Crystal record: MgMoF6 (C2/m)

The starting structure is a calculated one from the Alexandria database (agm003773099).

The geometry is from HSE06+D3 (VASP, 520 eV cutoff) under symmetry constraints. Single-point runs followed with G0W0@r2SCAN (VASP). Values from r2SCAN+D3(BJ) (our DFT code) follow a separate relaxation.

Computing times, on virtual CPUs of a shared AMD EPYC server
Method | k-points | One run
HSE06+D3 (VASP) | 3×3×3 | not given
r2SCAN+D3(BJ) (our DFT code) | 6×6×5 | 52 s on 1 CPU
r2SCAN+D3(BJ)-ATM (our DFT code) | 6×6×5 | 34 s on 1 CPU
r2SCAN+D3(BJ)+SOC (VASP) | 6×6×5 | not given
HSE03 (our DFT code) | 3×3×3 | 65 s on 1 CPU
G0W0@r2SCAN (VASP) | 4×4×4 | not given
One run is the wall time to compute the 8-atom cell from scratch, at fixed geometry with those k-points, plus any analysis of its bands, orbitals and charges, which differs between methods. Semilocal runs correct the energies, forces and stresses of HSE06+D3 (VASP) and HSE03 (our DFT code) for a coarse k-mesh, and a single run's time leaves them out.

The G0W0@r2SCAN gap is rough, as its basis and k-mesh aren't fully converged. HSE06+D3 (VASP): In tests on layered crystals, this functional mostly had a layer's own lattice within 1%, but put the layers 2 to 3% too far apart. The HSE06+D3 k-mesh is coarse, which can put its gap about 0.05 eV off. Bulk MgMoF6 was computed with parallel spins. At its relaxed geometry under rVV10, the lower of two antiparallel starts ends within 15 meV per magnetic atom, so the true order is left open.

Property | HSE06+D3 | G0W0@r2SCAN | r2SCAN+D3(BJ)
Band gap (eV) | 2.25 | 3.88 | 0.50
Formation energy (eV/atom) | n/a | n/a | −3.067
Spin moment per atom (μB) | 0.25 | n/a | 0.25
Volume per atom (Å³) | 12.93 | n/a | 12.59

In HSE06+D3 the valence edge is mainly Mo d and F p; the conduction edge is mainly Mo d. PBEsol+DMFT in the program w2dynamics has no result, as its self-consistent loop didn't settle.

At 0 K, rVV10 in our DFT code finds it unstable, with imaginary vibration at the zone centre (down to 73i cm⁻¹), though local-orbital vdW-DF-C09 in the program SIESTA finds no imaginary vibration at the zone centre.

The crystal is monoclinic (C2/m). Its primitive cell in extended XYZ format, in Å:
8
Lattice="2.5089 -4.2085 0.0187 2.5089 4.2085 0.0187 -1.1068 0 4.8886" pbc="T T T"
F 0.438 0 3.658
F 3.473 0 1.268
F 2.916 -1.218 3.681
F 0.995 1.218 1.245
F 0.995 -1.218 1.245
F 2.916 1.218 3.681
Mg 0 0 0
Mo 1.956 0 2.463